Sr2NiAuP2 (P-6m2)

This crystal was built from Sr2CoCuP2 (P-6m2) by replacing Cu by Au, then replacing Co by Ni.

PBEsol: plane-wave DFT (our DFT code), gave the structure
HSE06: hybrid DFT (our DFT code), relaxed for itself
PET-OMat-S: machine-learned potential, relaxed for itself
MGGAC: meta-GGA DFT (VASP), at the PBEsol geometry

Computing times, on virtual CPUs of a shared AMD EPYC server
Method | k-points | One run
PBEsol (our DFT code) | 10×10×4 | 35 s on 1 CPU
MGGAC (VASP) | 10×10×4 | not given
r2SCAN (VASP) | 10×10×4 | not given
HISS (our DFT code) | 8×8×3 | 74 s on 2 CPUs
HSE06 (our DFT code) | 8×8×3 | 77 s on 2 CPUs
PET-OMat-S | n/a | under 1 s on 1 CPU
PBEsol+DMFT (w2dynamics) | 12×12×6 | not given
One run is the wall time to compute the 6-atom cell from scratch, at fixed geometry with those k-points, plus any analysis of its bands, orbitals and charges, which differs between methods. DMFT's k-points and times are for primitive cells, which can have fewer atoms, and one run covers its bands and all the iterations of its loop.

The properties listed below are for a state with no moment on Ni. The formation energy's elemental references include orthorhombic P. HSE06 tends to make a metal's bands too wide and its moments too large, so a GGA is often nearer to measurement. MGGAC is a meta-GGA whose exchange comes from a model hole and depends on the kinetic energy density alone. The density of states is a broadened average over interpolated bands, and can be 20% or more from the value at the Fermi level itself.

{"space_group": "P-6m2 (No. 187)", "abc_angstrom": [4.091, 4.091, 8.716], "angles": [90, 90, 120], "sites": [["P", "1d", 0.3333, 0.6667, 0.5], ["P", "1e", 0.6667, 0.3333, 0], ["Ni", "1c", 0.3333, 0.6667, 0], ["Au", "1f", 0.6667, 0.3333, 0.5], ["Sr", "2g", 0, 0, 0.2348]]}

Property | PBEsol | HSE06 | PET-OMat-S | MGGAC
Formation energy (eV/atom) | −0.885 | −0.907 | −0.848 | n/a
Volume per atom (Å³) | 21.06 | 21.63 | 22.03 | n/a
Bulk modulus (GPa) | 79 | 75 | 70 | n/a
Density of states at E_F (states/eV per atom) | 0.42 | 0.18 | n/a | 0.27
Shear modulus (GPa) | 40 | 30 | 35 | n/a
Debye temperature from elasticity (K) | 300 | 259 | 280 | n/a
Highest phonon at Γ (cm⁻¹) | 322 | 293 | 291 | n/a

It has no band gap in PBEsol. It has none in HISS or HSE06 either. Dynamical mean-field theory (PBEsol+DMFT in w2dynamics; U = 8.5 eV and J = 0.93 eV on Ni d; a static U of 2 eV on P p) describes the paramagnet at 600 K. Such results depend on U and J, and some true Mott insulators stay metals. The paramagnet is a Fermi liquid. It has a mass enhancement of 1.5 and no large unscreened d moment.

At 0 K, PBEsol finds no imaginary vibration at the zone centre.